Relaxed structures: WMoSi4

Films of WMoSi4 with (001) faces were cut to different thicknesses. Each has the bulk's composition, and bare surfaces. The in-plane lattice was held at the bulk's, and all atoms relaxed.

WMoSi4 (I41/amd), relaxed in PBEsol (GPAW):
{"group": "I4_1/amd", "origin": 2, "cell": {"a": 4.528, "c": 15.65}, "sites": [["Mo", "4b", 0, 0.25, 0.375], ["Si", "8e", 0, 0.25, 0.0427], ["Si", "8e", 0, 0.25, 0.2077], ["W", "4a", 0, 0.25, 0.875]]}

The (001) surface of WMoSi4 (I41/amd), 3.9 Å film, relaxed in PBEsol (GPAW):
6
Lattice="4.528 0 0 0 4.528 0 0 0 15.5858" pbc="T T F"
Si 2.264 0 6.564
Si 0 2.264 6.564
Mo 0 0 7.793
W 2.264 2.264 7.793
Si 2.264 0 9.022
Si 0 2.264 9.022

The (001) surface of WMoSi4 (I41/amd), 7.8 Å film, relaxed in PBEsol (GPAW):
12
Lattice="4.528 0 0 0 4.528 0 0 0 19.4946" pbc="T T F"
Si 2.264 0 6.612
Si 0 2.264 6.59
Mo 0 0 7.835
W 2.264 2.264 7.811
Si 2.264 0 9.123
Si 0 2.264 9.111
Si 0 0 10.372
Si 2.264 2.264 10.383
Mo 2.264 0 11.66
W 0 2.264 11.684
Si 0 0 12.883
Si 2.264 2.264 12.904

The (001) surface of WMoSi4 (I41/amd), 11.7 Å film, relaxed in PBEsol (GPAW):
18
Lattice="4.528 0 0 0 4.528 0 0 0 23.4034" pbc="T T F"
Si 2.264 0 6.591
Si 0 2.264 6.58
Mo 0 0 7.821
W 2.264 2.264 7.802
Si 2.264 0 9.096
Si 0 2.264 9.09
Si 0 0 10.389
Si 2.264 2.264 10.396
Mo 2.264 0 11.702
W 0 2.264 11.702
Si 0 0 13.008
Si 2.264 2.264 13.015
Si 2.264 0 14.307
Si 0 2.264 14.314
W 0 0 15.601
Mo 2.264 2.264 15.582
Si 2.264 0 16.813
Si 0 2.264 16.823

The (001) surface of WMoSi4 (I41/amd), 15.6 Å film, relaxed in PBEsol (GPAW):
24
Lattice="4.528 0 0 0 4.528 0 0 0 27.3122" pbc="T T F"
Si 2.264 0 6.586
Si 0 2.264 6.573
Mo 0 0 7.818
W 2.264 2.264 7.804
Si 2.264 0 9.092
Si 0 2.264 9.084
Si 0 0 10.381
Si 2.264 2.264 10.388
Mo 2.264 0 11.697
W 0 2.264 11.696
Si 0 0 12.983
Si 2.264 2.264 12.99
Si 2.264 0 14.322
Si 0 2.264 14.329
W 0 0 15.616
Mo 2.264 2.264 15.615
Si 2.264 0 16.924
Si 0 2.264 16.931
Si 0 0 18.228
Si 2.264 2.264 18.22
W 2.264 0 19.508
Mo 0 2.264 19.494
Si 0 0 20.739
Si 2.264 2.264 20.726
